Relaxed structures: InAuPdSn

In InAuPdSn, every Sn atom was replaced by Sb or Bi. Each began in the structure of InAuPdSn, and the atoms and the lattice relaxed within its symmetry.

InAuPdSn (F-43m), unstable to distortion according to a learned potential, relaxed in LDA (VASP):
{"group": "F-43m", "cell": {"a": 6.72}, "sites": [["Au", "4b", 0, 0, 0.5], ["In", "4a", 0, 0, 0], ["Pd", "4d", 0.25, 0.25, 0.75], ["Sn", "4c", 0.25, 0.25, 0.25]]}

InAuPdSn (F-43m), unstable to distortion according to a learned potential, relaxed in r2SCAN+rVV10 (VASP):
{"group": "F-43m", "cell": {"a": 6.812}, "sites": [["Au", "4b", 0, 0, 0.5], ["In", "4a", 0, 0, 0], ["Pd", "4d", 0.25, 0.25, 0.75], ["Sn", "4c", 0.25, 0.25, 0.25]]}

InAuPdSn (F-43m), unstable to distortion according to a learned potential, relaxed in PBE (CP2K):
{"group": "F-43m", "cell": {"a": 6.942}, "sites": [["Au", "4b", 0, 0, 0.5], ["In", "4a", 0, 0, 0], ["Pd", "4d", 0.25, 0.25, 0.75], ["Sn", "4c", 0.25, 0.25, 0.25]]}

InAuPdSb (F-43m), unstable to distortion according to a learned potential, relaxed in LDA (VASP):
{"group": "F-43m", "cell": {"a": 6.758}, "sites": [["Au", "4b", 0, 0, 0.5], ["In", "4a", 0, 0, 0], ["Pd", "4d", 0.25, 0.25, 0.75], ["Sb", "4c", 0.25, 0.25, 0.25]]}

InAuPdSb (F-43m), unstable to distortion according to a learned potential, relaxed in PBE (CP2K):
{"group": "F-43m", "cell": {"a": 6.967}, "sites": [["Au", "4b", 0, 0, 0.5], ["In", "4a", 0, 0, 0], ["Pd", "4d", 0.25, 0.25, 0.75], ["Sb", "4c", 0.25, 0.25, 0.25]]}

InAuPdBi (F-43m), unstable to distortion according to a learned potential, relaxed in LDA (VASP):
{"group": "F-43m", "cell": {"a": 6.862}, "sites": [["Au", "4b", 0, 0, 0.5], ["Bi", "4c", 0.25, 0.25, 0.25], ["In", "4a", 0, 0, 0], ["Pd", "4d", 0.25, 0.25, 0.75]]}

InAuPdBi (F-43m), unstable to distortion according to a learned potential, relaxed in r2SCAN+rVV10 (VASP):
{"group": "F-43m", "cell": {"a": 6.964}, "sites": [["Au", "4b", 0, 0, 0.5], ["Bi", "4c", 0.25, 0.25, 0.25], ["In", "4a", 0, 0, 0], ["Pd", "4d", 0.25, 0.25, 0.75]]}

InAuPdBi (F-43m), unstable to distortion according to a learned potential, relaxed in PBE (CP2K):
{"group": "F-43m", "cell": {"a": 7.079}, "sites": [["Au", "4b", 0, 0, 0.5], ["Bi", "4c", 0.25, 0.25, 0.25], ["In", "4a", 0, 0, 0], ["Pd", "4d", 0.25, 0.25, 0.75]]}

InAuPdBi (F-43m), held on the lattice of InAuPdSn, relaxed in r2SCAN (VASP):
{"group": "F-43m", "cell": {"a": 6.848}, "sites": [["Au", "4b", 0, 0, 0.5], ["Bi", "4c", 0.25, 0.25, 0.25], ["In", "4a", 0, 0, 0], ["Pd", "4d", 0.25, 0.25, 0.75]]}

InAuPdBi (F-43m), held on the lattice of InAuPdSn, relaxed in LDA (VASP):
{"group": "F-43m", "cell": {"a": 6.72}, "sites": [["Au", "4b", 0, 0, 0.5], ["Bi", "4c", 0.25, 0.25, 0.25], ["In", "4a", 0, 0, 0], ["Pd", "4d", 0.25, 0.25, 0.75]]}

InAuPdBi (F-43m), held on the lattice of InAuPdSn, relaxed in PBE (CP2K):
{"group": "F-43m", "cell": {"a": 6.942}, "sites": [["Au", "4b", 0, 0, 0.5], ["Bi", "4c", 0.25, 0.25, 0.25], ["In", "4a", 0, 0, 0], ["Pd", "4d", 0.25, 0.25, 0.75]]}
